HfZrAsP (P-3m1)

The starting structure is a calculated one from the Open Quantum Materials Database.

Method
Structure relaxed by r2SCAN in our DFT code. Relaxed separately: PBEsol (our DFT code) and the machine-learned potential MACE-MPA-0.

Computing times, on virtual CPUs of a shared AMD EPYC server
Method | k-points | One run
r2SCAN (our DFT code) | 12×12×3 | 54 s on 1 CPU
r2SCAN (VASP) | 12×12×3 | not given
PBEsol (our DFT code) | 12×12×3 | 40 s on 1 CPU
r2SCAN+SOC (our DFT code) | 12×12×3 | 58 s on 2 CPUs
HSE06 (our DFT code) | 11×11×3 | 39 s on 8 CPUs
MACE-MPA-0 | n/a | under 1 s on 1 CPU
One run is the wall time to compute the 8-atom cell from scratch, at fixed geometry with those k-points, plus any analysis of its bands, orbitals and charges, which differs between methods.

The formation energy's elemental references include orthorhombic P. The density of states is a broadened average over interpolated bands, and can be 20% or more from the value at the Fermi level itself.

Structure
Trigonal, P-3m1 (No. 164), with a = 3.736 Å, c = 12.633 Å
P 1a (0, 0, 0), 1b (0, 0, 1/2)
As 2d (1/3, 2/3, 0.2465)
Zr 2d (2/3, 1/3, 0.3874)
Hf 2d (2/3, 1/3, 0.1111)

Stability
At 0 K, PBEsol finds no imaginary vibration at the zone centre.

Properties
Property | Method and value
Formation energy (eV/atom) | r2SCAN gives −1.433, PBEsol gives −1.345, MACE-MPA-0 gives −1.258
Volume per atom (Å³) | r2SCAN gives 19.09, PBEsol gives 18.56, MACE-MPA-0 gives 19.19
Bulk modulus (GPa) | PBEsol gives 143, MACE-MPA-0 gives 132
Density of states at E_F (states/eV per atom) | r2SCAN gives 0.26, PBEsol gives 0.24
Shear modulus (GPa) | PBEsol gives 82, MACE-MPA-0 gives 87
Debye temperature from elasticity (K) | PBEsol gives 391, MACE-MPA-0 gives 402
Highest phonon at Γ (cm⁻¹) | PBEsol gives 395, MACE-MPA-0 gives 337

It has no band gap in r2SCAN, and the states at the Fermi level are mainly Zr d and Hf d. It has none in HSE06 either.